Relaxed structures: Li2TaNbO6

In Li2TaNbO6 at 4 GPa, every Li atom was replaced by Na or K. Each began in the structure of Li2TaNbO6, and the atoms and the lattice relaxed at 4 GPa within its symmetry.

Li2TaNbO6 (R3), at 4 GPa, relaxed in r2SCAN (our DFT code):
{"group": "R3", "cell": {"a": 5.08, "c": 13.733}, "sites": [["Li", "3a", 0, 0, 0.2198], ["Li", "3a", 0, 0, 0.717], ["Nb", "3a", 0, 0, 0.5017], ["O", "9b", 0.0119, 0.3742, 0.2694], ["O", "9b", 0.0121, 0.6372, 0.7691], ["Ta", "3a", 0, 0, 0.0023]]}

Li2TaNbO6 (R3), at 4 GPa, relaxed in WC (SIESTA):
{"group": "R3", "cell": {"a": 5.096, "c": 13.66}, "sites": [["Li", "3a", 0, 0, 0.2211], ["Li", "3a", 0, 0, 0.7191], ["Nb", "3a", 0, 0, 0.5024], ["O", "9b", 0.0123, 0.3758, 0.2686], ["O", "9b", 0.0128, 0.6364, 0.7684], ["Ta", "3a", 0, 0, 0.0027]]}

Na2TaNbO6 (R3), at 4 GPa, relaxed in r2SCAN (our DFT code):
{"group": "R3", "cell": {"a": 5.437, "c": 13.549}, "sites": [["Na", "3a", 0, 0, 0.2587], ["Na", "3a", 0, 0, 0.7583], ["Nb", "3a", 0, 0, 0.4993], ["O", "9b", 0.0945, 0.3374, 0.0713], ["O", "9b", 0.0955, 0.7578, 0.5714], ["Ta", "3a", 0, 0, 0.9991]]}

Na2TaNbO6 (R3), at 4 GPa, relaxed in PBEsol (our DFT code):
{"group": "R3", "cell": {"a": 5.438, "c": 13.521}, "sites": [["Na", "3a", 0, 0, 0.2562], ["Na", "3a", 0, 0, 0.7559], ["Nb", "3a", 0, 0, 0.4987], ["O", "9b", 0.0968, 0.3374, 0.0724], ["O", "9b", 0.0974, 0.7602, 0.5724], ["Ta", "3a", 0, 0, 0.9985]]}

Na2TaNbO6 (R3), at 4 GPa, relaxed in WC (SIESTA):
{"group": "R3", "cell": {"a": 5.45, "c": 13.508}, "sites": [["Na", "3a", 0, 0, 0.2546], ["Na", "3a", 0, 0, 0.7543], ["Nb", "3a", 0, 0, 0.4983], ["O", "9b", 0.097, 0.3369, 0.073], ["O", "9b", 0.0979, 0.7603, 0.5731], ["Ta", "3a", 0, 0, 0.9982]]}

K2TaNbO6 (R3m), at 4 GPa, relaxed in r2SCAN (our DFT code):
{"group": "R3m", "cell": {"a": 5.616, "c": 13.768}, "sites": [["K", "3a", 0, 0, 0.2461], ["K", "3a", 0, 0, 0.7461], ["Nb", "3a", 0, 0, 0.4992], ["O", "9b", 0, 0.5, 0.7422], ["O", "9b", 0.1668, 0.3336, 0.5756], ["Ta", "3a", 0, 0, 0.9991]]}

K2TaNbO6 (R3m), at 4 GPa, relaxed in PBEsol (our DFT code):
{"group": "R3m", "cell": {"a": 5.603, "c": 13.73}, "sites": [["K", "3a", 0, 0, 0.2457], ["K", "3a", 0, 0, 0.7457], ["Nb", "3a", 0, 0, 0.4979], ["O", "9b", 0.1669, 0.3337, 0.5761], ["O", "9b", 0.1669, 0.3339, 0.0761], ["Ta", "3a", 0, 0, 0.9978]]}
